Relaxed structures: Ti2Ta4Nb

One point defect at a time was put into Ti2Ta4Nb: Ta-on-Ti antisite; Ta-on-Nb antisite. The perfect cell has 35 atoms. Its lattice was held, and the atoms relaxed.

Ti2Ta4Nb (P-1), relaxed in PBEsol:
{"group": "P-1", "cell": {"a": 2.824, "b": 7.083, "c": 7.11, "alpha": 118.46, "beta": 97.75, "gamma": 96.64}, "sites": [["Nb", "1a", 0, 0, 0], ["Ta", "2i", 0.1355, 0.5701, 0.8533], ["Ta", "2i", 0.262, 0.1405, 0.7152], ["Ti", "2i", 0.4823, 0.7205, 0.5741]]}

A neutral Ta-on-Ti antisite in Ti2Ta4Nb (P-1), 35-atom cell, relaxed in r2SCAN:
35
Lattice="4.5936 -3.4808 6.1532 4.7463 -3.5364 -6.1727 4.8974 7.1319 0.0045" pbc="T T T"
Ta 7.668 1.064 -5.269
Ta 5.635 -1.529 -4.416
Ti 6.809 -3.982 -3.546
Ti 8.844 3.137 -3.527
Ta 3.705 0.518 -2.651
Ti 6.522 0.483 -2.631
Ti 9.347 0.53 -2.644
Ta 4.792 -1.955 -1.76
Ta 7.652 -1.946 -1.765
Ta 10.501 -1.914 -1.765
Ta 6.831 5.123 -1.746
Ta 8.461 -4.505 -0.916
Ta 4.821 2.563 -0.898
Ta 7.67 2.578 -0.905
Ta 10.511 2.603 -0.909
Nb 2.835 0.023 -0.016
Nb 5.699 0.042 -0.004
Nb 8.544 0.072 -0.011
Nb 11.389 0.094 -0.007
Nb 14.232 0.113 -0.015
Ta 3.718 -2.485 0.891
Ta 6.563 -2.468 0.877
Ta 9.413 -2.45 0.88
Ta 5.767 4.616 0.906
Ta 7.386 -5.017 1.743
Ta 3.73 2.033 1.748
Ta 6.583 2.058 1.746
Ta 9.436 2.076 1.748
Ti 4.897 -0.406 2.639
Ti 7.719 -0.373 2.615
Ti 10.572 -0.405 2.641
Ti 5.419 -3.021 3.513
Ti 7.442 4.091 3.517
Ta 8.596 1.647 4.404
Ta 6.562 -0.941 5.262

A neutral Ta-on-Ti antisite in Ti2Ta4Nb (P-1), 35-atom cell, relaxed in PBEsol:
35
Lattice="4.5953 -3.4959 6.1154 4.7086 -3.5204 -6.0877 4.8139 7.0451 0.0016" pbc="T T T"
Ta 7.573 1.02 -5.191
Ta 5.6 -1.53 -4.35
Ti 6.704 -3.99 -3.488
Ti 8.674 3.064 -3.49
Ta 3.72 0.511 -2.602
Ti 6.51 0.457 -2.572
Ti 9.321 0.482 -2.575
Ta 4.743 -1.982 -1.732
Ta 7.576 -1.985 -1.725
Ta 10.403 -1.97 -1.716
Ta 6.726 5.03 -1.732
Ta 8.421 -4.512 -0.872
Ta 4.77 2.524 -0.88
Ta 7.597 2.52 -0.88
Ta 10.413 2.525 -0.875
Nb 2.818 0.006 -0.007
Nb 5.654 0.008 0.018
Nb 8.471 0.019 0.018
Nb 11.291 0.023 0.026
Nb 14.113 0.028 0.026
Ta 3.695 -2.495 0.902
Ta 6.515 -2.495 0.899
Ta 9.344 -2.492 0.91
Ta 5.687 4.541 0.905
Ta 3.71 2.004 1.743
Ta 7.374 -5.014 1.768
Ta 6.54 2.016 1.752
Ta 9.366 2.016 1.762
Ti 10.423 -0.48 2.631
Ti 4.807 -0.445 2.612
Ti 7.602 -0.442 2.603
Ti 5.477 -3.027 3.517
Ti 7.434 4.007 3.513
Ta 8.514 1.553 4.378
Ta 6.535 -0.98 5.229

A neutral Ta-on-Nb antisite in Ti2Ta4Nb (P-1), 35-atom cell, relaxed in r2SCAN:
{"group": "P-1", "cell": {"a": 8.431, "b": 8.552, "c": 8.651, "alpha": 91.55, "beta": 91.81, "gamma": 93.08}, "sites": [["Nb", "2i", 0.2005, 0.2005, 0.2005], ["Nb", "2i", 0.3997, 0.4001, 0.3999], ["Ta", "1a", 0, 0, 0], ["Ta", "2i", 0.0572, 0.9125, 0.6306], ["Ta", "2i", 0.0898, 0.3726, 0.9521], ["Ta", "2i", 0.1101, 0.8243, 0.2494], ["Ta", "2i", 0.1421, 0.2881, 0.5708], ["Ta", "2i", 0.2586, 0.1119, 0.828], ["Ta", "2i", 0.2909, 0.5738, 0.1518], ["Ta", "2i", 0.3091, 0.0251, 0.4493], ["Ta", "2i", 0.3423, 0.4876, 0.7714], ["Ta", "2i", 0.4585, 0.3113, 0.0287], ["Ta", "2i", 0.4903, 0.7749, 0.3517], ["Ti", "2i", 0.0165, 0.4464, 0.2962], ["Ti", "2i", 0.186, 0.754, 0.9033], ["Ti", "2i", 0.2162, 0.6451, 0.4974], ["Ti", "2i", 0.381, 0.9567, 0.1028], ["Ti", "2i", 0.4177, 0.8447, 0.6959]]}

A neutral Ta-on-Nb antisite in Ti2Ta4Nb (P-1), 35-atom cell, relaxed in PBEsol:
{"group": "P-1", "cell": {"a": 8.411, "b": 8.463, "c": 8.533, "alpha": 91.7, "beta": 91.99, "gamma": 92.64}, "sites": [["Nb", "2i", 0.2005, 0.2005, 0.2005], ["Nb", "2i", 0.3999, 0.4002, 0.4], ["Ta", "1a", 0, 0, 0], ["Ta", "2i", 0.0573, 0.9117, 0.6296], ["Ta", "2i", 0.0892, 0.3731, 0.9498], ["Ta", "2i", 0.1107, 0.8243, 0.2519], ["Ta", "2i", 0.1421, 0.2888, 0.5717], ["Ta", "2i", 0.2585, 0.1113, 0.8273], ["Ta", "2i", 0.2902, 0.5742, 0.1495], ["Ta", "2i", 0.3098, 0.0251, 0.4517], ["Ta", "2i", 0.3422, 0.488, 0.7723], ["Ta", "2i", 0.4587, 0.3108, 0.0278], ["Ta", "2i", 0.4894, 0.7751, 0.3493], ["Ti", "2i", 0.0218, 0.449, 0.3008], ["Ti", "2i", 0.1807, 0.7508, 0.8983], ["Ti", "2i", 0.2214, 0.6479, 0.5024], ["Ti", "2i", 0.3754, 0.9534, 0.0982], ["Ti", "2i", 0.4229, 0.8478, 0.7006]]}
